Relaxed structures: AgCd2GaSe4

In AgCd2GaSe4, every Cd atom was replaced by Mg or Hg. Each began in the structure of AgCd2GaSe4, and the atoms and the lattice relaxed within its symmetry.

AgCd2GaSe4 (I-42m), relaxed in LDA (Quantum ESPRESSO):
{"group": "I-42m", "cell": {"a": 5.917, "c": 11.502}, "sites": [["Ag", "2a", 0, 0, 0], ["Cd", "4d", 0, 0.5, 0.25], ["Ga", "2b", 0, 0, 0.5], ["Se", "8i", 0.2375, 0.2375, 0.6167]]}

AgCd2GaSe4 (I-42m), relaxed in BEEF-vdW (VASP):
{"group": "I-42m", "cell": {"a": 6.205, "c": 11.833}, "sites": [["Ag", "2a", 0, 0, 0], ["Cd", "4d", 0, 0.5, 0.25], ["Ga", "2b", 0, 0, 0.5], ["Se", "8i", 0.2325, 0.2325, 0.617]]}

AgMg2GaSe4 (I-42m), relaxed in LDA (Quantum ESPRESSO):
{"group": "I-42m", "cell": {"a": 5.88, "c": 11.276}, "sites": [["Ag", "2a", 0, 0, 0], ["Ga", "2b", 0, 0, 0.5], ["Mg", "4d", 0, 0.5, 0.25], ["Se", "8i", 0.236, 0.236, 0.6217]]}

AgMg2GaSe4 (I-42m), relaxed in BEEF-vdW (VASP):
{"group": "I-42m", "cell": {"a": 6.107, "c": 11.491}, "sites": [["Ag", "2a", 0, 0, 0], ["Ga", "2b", 0, 0, 0.5], ["Mg", "4d", 0, 0.5, 0.25], ["Se", "8i", 0.2314, 0.2314, 0.6246]]}

AgHg2GaSe4 (I-42m), relaxed in LDA (Quantum ESPRESSO):
{"group": "I-42m", "cell": {"a": 5.94, "c": 11.631}, "sites": [["Ag", "2a", 0, 0, 0], ["Ga", "2b", 0, 0, 0.5], ["Hg", "4d", 0, 0.5, 0.25], ["Se", "8i", 0.2386, 0.2386, 0.6149]]}

AgHg2GaSe4 (I-42m), relaxed in BEEF-vdW (VASP):
{"group": "I-42m", "cell": {"a": 6.233, "c": 11.994}, "sites": [["Ag", "2a", 0, 0, 0], ["Ga", "2b", 0, 0, 0.5], ["Hg", "4d", 0, 0.5, 0.25], ["Se", "8i", 0.2335, 0.2335, 0.6143]]}

AgHg2GaSe4 (I-42m), held on the lattice of AgCd2GaSe4, relaxed in r2SCAN (VASP):
{"group": "I-42m", "cell": {"a": 6.083, "c": 11.616}, "sites": [["Ag", "2a", 0, 0, 0], ["Ga", "2b", 0, 0, 0.5], ["Hg", "4d", 0, 0.5, 0.25], ["Se", "8i", 0.2344, 0.2344, 0.6147]]}

AgHg2GaSe4 (I-42m), held on the lattice of AgCd2GaSe4, relaxed in PBEsol (VASP):
{"group": "I-42m", "cell": {"a": 6.005, "c": 11.634}, "sites": [["Ag", "2a", 0, 0, 0], ["Ga", "2b", 0, 0, 0.5], ["Hg", "4d", 0, 0.5, 0.25], ["Se", "8i", 0.2378, 0.2378, 0.6148]]}

AgHg2GaSe4 (I-42m), held on the lattice of AgCd2GaSe4, relaxed in LDA (Quantum ESPRESSO):
{"group": "I-42m", "cell": {"a": 5.916, "c": 11.502}, "sites": [["Ag", "2a", 0, 0, 0], ["Ga", "2b", 0, 0, 0.5], ["Hg", "4d", 0, 0.5, 0.25], ["Se", "8i", 0.2388, 0.2388, 0.6148]]}

AgHg2GaSe4 (I-42m), held on the lattice of AgCd2GaSe4, relaxed in BEEF-vdW (VASP):
{"group": "I-42m", "cell": {"a": 6.205, "c": 11.833}, "sites": [["Ag", "2a", 0, 0, 0], ["Ga", "2b", 0, 0, 0.5], ["Hg", "4d", 0, 0.5, 0.25], ["Se", "8i", 0.234, 0.234, 0.6143]]}
